Relaxed structures: Al3PAs2

In Al3PAs2, one P atom in 8 (site 1 of 2) was replaced by C, Sb or Te. All runs used one cell of 48 atoms, in which the atoms and the lattice relaxed.

Al3PAs2 (Pm), relaxed in r2SCAN:
{"group": "Pm", "cell": {"a": 6.87, "b": 3.967, "c": 9.717, "beta": 90.06}, "sites": [["Al", "1a", 0.0072, 0, 0.006], ["Al", "1a", 0.3323, 0, 0.6584], ["Al", "1a", 0.6603, 0, 0.3355], ["Al", "1b", 0.1729, 0.5, 0.3311], ["Al", "1b", 0.4927, 0.5, 0.0002], ["Al", "1b", 0.8341, 0.5, 0.6688], ["As", "1a", 0.0031, 0, 0.7533], ["As", "1a", 0.6658, 0, 0.0834], ["As", "1b", 0.497, 0.5, 0.7473], ["As", "1b", 0.8352, 0.5, 0.4169], ["P", "1a", 0.3315, 0, 0.4132], ["P", "1b", 0.1677, 0.5, 0.0859]]}

Al3PAs2 (Pm), relaxed in PBEsol:
{"group": "Pm", "cell": {"a": 6.862, "b": 3.964, "c": 9.708, "beta": 90.1}, "sites": [["Al", "1a", 0.0076, 0, 0.0064], ["Al", "1a", 0.3322, 0, 0.6578], ["Al", "1a", 0.66, 0, 0.3356], ["Al", "1b", 0.1732, 0.5, 0.331], ["Al", "1b", 0.4923, 0.5, 0.0001], ["Al", "1b", 0.8342, 0.5, 0.669], ["As", "1a", 0.0034, 0, 0.7537], ["As", "1a", 0.6658, 0, 0.0833], ["As", "1b", 0.4967, 0.5, 0.7471], ["As", "1b", 0.8355, 0.5, 0.4169], ["P", "1a", 0.3313, 0, 0.4129], ["P", "1b", 0.1677, 0.5, 0.0861]]}

Al3PAs2 (Pm), relaxed in r2SCAN+D3(BJ)+SOC:
{"group": "Pm", "cell": {"a": 6.84, "b": 3.95, "c": 9.674, "beta": 90.07}, "sites": [["Al", "1a", 0.0072, 0, 0.006], ["Al", "1a", 0.3323, 0, 0.6583], ["Al", "1a", 0.6604, 0, 0.3355], ["Al", "1b", 0.1729, 0.5, 0.3312], ["Al", "1b", 0.4926, 0.5, 0.0001], ["Al", "1b", 0.8342, 0.5, 0.6689], ["As", "1a", 0.0031, 0, 0.7534], ["As", "1a", 0.6658, 0, 0.0834], ["As", "1b", 0.497, 0.5, 0.7473], ["As", "1b", 0.8353, 0.5, 0.4169], ["P", "1a", 0.3315, 0, 0.4131], ["P", "1b", 0.1677, 0.5, 0.0859]]}

C substituting for P (site 1 of 2) in Al3PAs2 (Pm), 1 in 8, relaxed in r2SCAN:
48
Lattice="6.827 7.8609 -0.0017 6.827 -7.8609 -0.0017 6.8293 0 -9.6525" pbc="T T T"
Al 13.593 -3.891 -9.552
Al 10.296 -1.95 -9.636
Al 6.79 0 -9.596
Al 13.585 0 -9.585
Al 10.296 1.95 -9.636
Al 13.593 3.891 -9.552
As 15.946 -3.91 -8.86
As 15.946 3.91 -8.86
P 12.518 -5.89 -8.825
As 9.119 0 -8.783
As 15.931 0 -8.845
P 12.518 5.89 -8.825
P 12.487 -1.932 -8.746
P 12.487 1.932 -8.746
Al 12.51 -5.871 -6.45
Al 12.51 5.871 -6.45
Al 9.135 -3.959 -6.402
Al 15.968 0 -6.395
Al 9.135 3.959 -6.402
Al 12.297 -1.667 -6.34
Al 9.485 0 -6.31
Al 12.297 1.667 -6.34
P 11.405 -3.871 -5.683
As 8.019 -1.92 -5.654
P 4.579 0 -5.672
C 11.383 0 -5.672
As 8.019 1.92 -5.654
P 11.405 3.871 -5.683
As 14.697 -1.942 -5.638
As 14.697 1.942 -5.638
Al 11.394 0 -3.674
Al 11.375 -3.921 -3.32
Al 4.567 0 -3.307
Al 11.375 3.921 -3.32
Al 7.946 -5.907 -3.202
Al 7.983 -1.972 -3.221
Al 7.983 1.972 -3.221
Al 7.946 5.907 -3.202
As 10.301 -1.902 -2.496
As 10.301 1.902 -2.496
As 10.255 -5.894 -2.434
As 6.799 -3.918 -2.36
As 6.817 0 -2.381
As 13.562 0 -2.416
As 6.799 3.918 -2.36
As 10.255 5.894 -2.434
Al 10.306 -1.943 -0.037
Al 10.306 1.943 -0.037

C substituting for P (site 1 of 2) in Al3PAs2 (Pm), 1 in 8, relaxed in PBEsol:
48
Lattice="6.8188 7.8524 -0.001 6.8188 -7.8524 -0.001 6.8202 0 -9.6399" pbc="T T T"
Al 10.286 -1.946 -9.624
Al 6.778 0 -9.581
Al 13.565 0 -9.57
Al 10.286 1.946 -9.624
Al 13.573 -3.886 -9.534
Al 13.573 3.886 -9.534
P 12.502 -5.884 -8.811
As 15.928 -3.906 -8.848
As 9.104 0 -8.766
As 15.909 0 -8.83
As 15.928 3.906 -8.848
P 12.502 5.884 -8.811
P 12.472 -1.93 -8.726
P 12.472 1.93 -8.726
Al 12.494 -5.863 -6.44
Al 9.127 -3.956 -6.39
Al 15.948 0 -6.38
Al 9.127 3.956 -6.39
Al 12.494 5.863 -6.44
Al 12.277 -1.664 -6.331
Al 9.477 0 -6.3
Al 12.277 1.664 -6.331
P 11.397 -3.862 -5.682
P 4.576 0 -5.67
C 11.37 0 -5.668
P 11.397 3.862 -5.682
As 8.011 -1.913 -5.65
As 14.671 -1.942 -5.63
As 8.011 1.913 -5.65
As 14.671 1.942 -5.63
Al 11.381 0 -3.677
Al 11.36 -3.915 -3.321
Al 4.563 0 -3.308
Al 11.36 3.915 -3.321
Al 7.933 -5.902 -3.194
Al 7.974 -1.972 -3.215
Al 7.974 1.972 -3.215
Al 7.933 5.902 -3.194
As 10.294 -1.893 -2.495
As 10.294 1.893 -2.495
As 10.244 -5.887 -2.433
As 6.788 -3.913 -2.351
As 6.81 0 -2.376
As 13.535 0 -2.408
As 6.788 3.913 -2.351
As 10.244 5.887 -2.433
Al 10.296 -1.939 -0.039
Al 10.296 1.939 -0.039

C substituting for P (site 1 of 2) in Al3PAs2 (Pm), 1 in 8, relaxed in r2SCAN+D3(BJ)+SOC:
48
Lattice="6.7941 7.8186 -0.0053 6.7941 -7.8186 -0.0053 6.8015 0 -9.6261" pbc="T T T"
Al 10.251 -1.939 -9.611
Al 6.762 0 -9.569
Al 13.524 0 -9.561
Al 10.251 1.939 -9.611
Al 13.531 -3.868 -9.527
Al 13.531 3.868 -9.527
P 12.463 -5.858 -8.803
As 15.874 -3.889 -8.84
As 9.077 0 -8.757
As 15.858 0 -8.825
As 15.874 3.889 -8.84
P 12.463 5.858 -8.803
P 12.432 -1.921 -8.721
P 12.432 1.921 -8.721
Al 12.453 -5.839 -6.438
Al 9.095 -3.938 -6.389
Al 15.894 0 -6.387
Al 9.095 3.938 -6.389
Al 12.453 5.839 -6.438
Al 12.24 -1.658 -6.328
Al 9.443 0 -6.298
Al 12.24 1.658 -6.328
P 11.356 -3.849 -5.673
P 4.561 0 -5.658
C 11.332 0 -5.661
P 11.356 3.849 -5.673
As 7.984 -1.909 -5.64
As 14.628 -1.933 -5.628
As 7.984 1.909 -5.64
As 14.628 1.933 -5.628
Al 11.342 0 -3.675
Al 11.322 -3.9 -3.321
Al 4.547 0 -3.304
Al 11.322 3.9 -3.321
Al 7.907 -5.874 -3.2
Al 7.946 -1.96 -3.218
Al 7.946 1.96 -3.218
Al 7.907 5.874 -3.2
As 10.256 -1.889 -2.491
As 10.256 1.889 -2.491
As 6.768 -3.895 -2.351
As 3.413 -1.957 -2.424
As 6.785 0 -2.372
As 13.494 0 -2.411
As 3.413 1.957 -2.424
As 6.768 3.895 -2.351
Al 10.257 -1.931 -0.044
Al 10.257 1.931 -0.044

Sb substituting for P (site 1 of 2) in Al3PAs2 (Pm), 1 in 8, relaxed in r2SCAN:
48
Lattice="6.9042 7.9744 0.0043 6.9042 -7.9744 0.0043 6.898 0 -9.7631" pbc="T T T"
Al 13.759 -4.014 -9.73
Al 17.291 -2.016 -9.723
Al 13.762 0 -9.702
Al 20.656 0 -9.698
Al 17.291 2.016 -9.723
Al 13.759 4.014 -9.73
P 12.668 -2.024 -8.971
As 9.192 0 -8.979
P 12.668 2.024 -8.971
P 12.638 -5.985 -8.918
As 16.102 -4.009 -8.929
As 16.112 0 -8.943
As 16.102 4.009 -8.929
P 12.638 5.985 -8.918
Al 12.714 -2.149 -6.595
Al 12.714 2.149 -6.595
Al 12.579 -5.99 -6.524
Al 9.263 -3.955 -6.482
Al 9.062 0 -6.54
Al 16.152 0 -6.491
Al 9.263 3.955 -6.482
Al 12.579 5.99 -6.524
P 11.516 -4.015 -5.72
As 7.984 -2.014 -5.681
As 14.999 -2.019 -5.694
P 4.601 0 -5.725
Sb 11.523 0 -5.721
As 7.984 2.014 -5.681
As 14.999 2.019 -5.694
P 11.516 4.015 -5.72
Al 11.516 -3.985 -3.326
Al 4.604 0 -3.333
Al 11.516 3.985 -3.326
Al 8.054 -5.981 -3.242
Al 8.039 -1.989 -3.224
Al 8.039 1.989 -3.224
Al 8.054 5.981 -3.242
Al 11.503 0 -3.126
As 3.474 -1.994 -2.467
As 3.474 1.994 -2.467
As 6.888 -3.999 -2.424
As 10.352 -2.027 -2.412
As 6.876 0 -2.402
As 13.816 0 -2.377
As 10.352 2.027 -2.412
As 6.888 3.999 -2.424
Al 3.507 -1.996 0.002
Al 3.507 1.996 0.002

Sb substituting for P (site 1 of 2) in Al3PAs2 (Pm), 1 in 8, relaxed in PBEsol:
48
Lattice="6.896 7.9665 0.0064 6.896 -7.9665 0.0064 6.8869 0 -9.7511" pbc="T T T"
Al 13.737 -4.011 -9.714
Al 17.27 -2.015 -9.708
Al 13.74 0 -9.681
Al 20.627 0 -9.678
Al 17.27 2.015 -9.708
Al 13.737 4.011 -9.714
P 12.65 -2.022 -8.958
As 9.18 0 -8.968
P 12.65 2.022 -8.958
P 12.621 -5.98 -8.904
As 16.079 -4.005 -8.914
As 16.092 0 -8.932
As 16.079 4.005 -8.914
P 12.621 5.98 -8.904
Al 12.699 -2.149 -6.587
Al 12.699 2.149 -6.587
Al 12.558 -5.984 -6.515
Al 9.252 -3.948 -6.471
Al 9.048 0 -6.53
Al 16.134 0 -6.481
Al 9.252 3.948 -6.471
Al 12.558 5.984 -6.515
P 11.502 -4.01 -5.713
As 7.968 -2.013 -5.67
As 14.981 -2.017 -5.684
P 4.595 0 -5.721
Sb 11.51 0 -5.714
As 7.968 2.013 -5.67
As 14.981 2.017 -5.684
P 11.502 4.01 -5.713
Al 11.503 -3.981 -3.325
Al 4.598 0 -3.333
Al 11.503 3.981 -3.325
Al 8.044 -5.976 -3.236
Al 8.028 -1.985 -3.215
Al 8.028 1.985 -3.215
Al 8.044 5.976 -3.236
Al 11.488 0 -3.12
As 3.471 -1.993 -2.465
As 3.471 1.993 -2.465
As 6.878 -3.995 -2.418
As 10.34 -2.027 -2.407
As 6.863 0 -2.392
As 13.799 0 -2.368
As 10.34 2.027 -2.407
As 6.878 3.995 -2.418
Al 3.505 -1.995 0.003
Al 3.505 1.995 0.003

Sb substituting for P (site 1 of 2) in Al3PAs2 (Pm), 1 in 8, relaxed in r2SCAN+D3(BJ)+SOC:
48
Lattice="6.8735 7.9392 0.0045 6.8735 -7.9392 0.0045 6.8671 0 -9.7197" pbc="T T T"
Al 13.698 -3.997 -9.687
Al 17.214 -2.007 -9.68
Al 13.7 0 -9.657
Al 20.564 0 -9.654
Al 17.214 2.007 -9.68
Al 13.698 3.997 -9.687
P 12.582 -5.959 -8.879
As 16.03 -3.991 -8.889
P 12.611 -2.015 -8.931
As 9.151 0 -8.94
As 16.04 0 -8.904
P 12.611 2.015 -8.931
As 16.03 3.991 -8.889
P 12.582 5.959 -8.879
Al 12.659 -2.14 -6.566
Al 12.659 2.14 -6.566
Al 12.522 -5.964 -6.495
Al 9.221 -3.937 -6.453
Al 9.02 0 -6.511
Al 16.08 0 -6.462
Al 9.221 3.937 -6.453
Al 12.522 5.964 -6.495
P 11.465 -3.997 -5.695
As 7.947 -2.006 -5.655
As 14.933 -2.01 -5.669
P 4.581 0 -5.7
Sb 11.472 0 -5.696
As 7.947 2.006 -5.655
As 14.933 2.01 -5.669
P 11.465 3.997 -5.695
Al 11.465 -3.968 -3.311
Al 4.584 0 -3.318
Al 11.465 3.968 -3.311
Al 8.019 -5.955 -3.227
Al 8.003 -1.98 -3.209
Al 8.003 1.98 -3.209
Al 8.019 5.955 -3.227
Al 11.451 0 -3.111
As 3.459 -1.985 -2.456
As 3.459 1.985 -2.456
As 6.857 -3.982 -2.413
As 10.305 -2.018 -2.401
As 6.845 0 -2.39
As 13.755 0 -2.366
As 10.305 2.018 -2.401
As 6.857 3.982 -2.413
Al 3.491 -1.987 0.002
Al 3.491 1.987 0.002

Te substituting for P (site 1 of 2) in Al3PAs2 (Pm), 1 in 8, relaxed in r2SCAN:
48
Lattice="6.9085 7.9627 0.0015 6.9085 -7.9627 0.0015 6.9065 0 -9.7433" pbc="T T T"
Al 13.768 -4.004 -9.693
Al 17.317 -2.006 -9.711
Al 13.777 0 -9.677
Al 20.662 0 -9.667
Al 17.317 2.006 -9.711
Al 13.768 4.004 -9.693
P 12.667 -2.008 -8.952
As 9.209 0 -8.973
P 12.667 2.008 -8.952
P 12.649 -5.975 -8.906
As 16.117 -3.993 -8.927
As 16.129 0 -8.939
As 16.117 3.993 -8.927
P 12.649 5.975 -8.906
Al 12.769 -2.226 -6.611
Al 8.985 0 -6.561
Al 12.769 2.226 -6.611
Al 12.597 -5.988 -6.522
Al 9.267 -3.962 -6.486
Al 16.175 0 -6.494
Al 9.267 3.962 -6.486
Al 12.597 5.988 -6.522
P 11.517 -4.015 -5.71
As 8.002 -2.023 -5.666
As 15.008 -2.003 -5.677
P 4.608 0 -5.717
Te 11.53 0 -5.724
As 8.002 2.023 -5.666
As 15.008 2.003 -5.677
P 11.517 4.015 -5.71
Al 11.532 -3.99 -3.32
Al 4.607 0 -3.33
Al 11.532 3.99 -3.32
Al 8.061 -5.959 -3.223
Al 8.038 -1.981 -3.211
Al 8.038 1.981 -3.211
Al 8.061 5.959 -3.223
Al 11.516 0 -3.053
As 3.476 -1.99 -2.462
As 3.476 1.99 -2.462
As 6.891 -3.985 -2.408
As 10.359 -2.029 -2.428
As 6.874 0 -2.395
As 13.836 0 -2.38
As 10.359 2.029 -2.428
As 6.891 3.985 -2.408
Al 3.508 -2.001 0
Al 3.508 2.001 0

Te substituting for P (site 1 of 2) in Al3PAs2 (Pm), 1 in 8, relaxed in PBEsol:
48
Lattice="6.9003 7.9538 0.0032 6.9003 -7.9538 0.0032 6.8958 0 -9.7306" pbc="T T T"
Al 13.745 -3.999 -9.674
Al 17.298 -2.005 -9.698
Al 13.756 0 -9.657
Al 17.298 2.005 -9.698
Al 13.745 3.999 -9.674
Al 20.632 0 -9.646
As 9.197 0 -8.964
P 12.632 -5.967 -8.891
As 16.094 -3.987 -8.914
P 12.649 -2.004 -8.939
As 16.11 0 -8.93
P 12.649 2.004 -8.939
As 16.094 3.987 -8.914
P 12.632 5.967 -8.891
Al 12.753 -2.224 -6.601
Al 8.971 0 -6.551
Al 12.753 2.224 -6.601
Al 12.579 -5.981 -6.513
Al 9.255 -3.958 -6.476
Al 16.159 0 -6.486
Al 9.255 3.958 -6.476
Al 12.579 5.981 -6.513
P 11.501 -4.011 -5.703
As 7.987 -2.025 -5.655
As 14.991 -1.998 -5.665
P 4.603 0 -5.713
Te 11.515 0 -5.718
As 7.987 2.025 -5.655
As 14.991 1.998 -5.665
P 11.501 4.011 -5.703
Al 11.52 -3.986 -3.32
Al 4.599 0 -3.331
Al 11.52 3.986 -3.32
Al 8.05 -5.951 -3.215
Al 8.026 -1.977 -3.201
Al 8.026 1.977 -3.201
Al 8.05 5.951 -3.215
Al 11.502 0 -3.049
As 3.473 -1.988 -2.46
As 3.473 1.988 -2.46
As 6.88 -3.979 -2.399
As 10.347 -2.031 -2.425
As 6.86 0 -2.384
As 13.821 0 -2.37
As 10.347 2.031 -2.425
As 6.88 3.979 -2.399
Al 3.506 -2 0
Al 3.506 2 0

Te substituting for P (site 1 of 2) in Al3PAs2 (Pm), 1 in 8, relaxed in r2SCAN+D3(BJ)+SOC:
48
Lattice="6.878 7.9273 0.0015 6.878 -7.9273 0.0015 6.8759 0 -9.6999" pbc="T T T"
Al 17.241 -1.997 -9.668
Al 17.241 1.997 -9.668
Al 13.707 -3.986 -9.65
Al 13.716 0 -9.634
Al 20.57 0 -9.623
Al 13.707 3.986 -9.65
P 12.594 -5.948 -8.866
As 16.045 -3.975 -8.888
P 12.611 -1.998 -8.913
As 9.168 0 -8.934
As 16.058 0 -8.9
P 12.611 1.998 -8.913
As 16.045 3.975 -8.888
P 12.594 5.948 -8.866
Al 12.713 -2.216 -6.581
Al 12.713 2.216 -6.581
Al 12.541 -5.961 -6.493
Al 9.225 -3.945 -6.457
Al 8.945 0 -6.532
Al 16.105 0 -6.466
Al 9.225 3.945 -6.457
Al 12.541 5.961 -6.493
P 11.465 -3.997 -5.685
As 14.942 -1.993 -5.651
P 4.588 0 -5.692
Te 11.479 0 -5.699
As 14.942 1.993 -5.651
P 11.465 3.997 -5.685
As 7.966 -2.015 -5.64
As 7.966 2.015 -5.64
Al 11.482 -3.972 -3.306
Al 4.587 0 -3.316
Al 11.482 3.972 -3.306
Al 8.026 -5.933 -3.209
Al 8.002 -1.972 -3.195
Al 8.002 1.972 -3.195
Al 8.026 5.933 -3.209
Al 11.465 0 -3.04
As 3.461 -1.981 -2.451
As 3.461 1.981 -2.451
As 6.86 -3.967 -2.396
As 10.313 -2.021 -2.418
As 6.843 0 -2.383
As 13.776 0 -2.369
As 10.313 2.021 -2.418
As 6.86 3.967 -2.396
Al 3.493 -1.992 -0.001
Al 3.493 1.992 -0.001
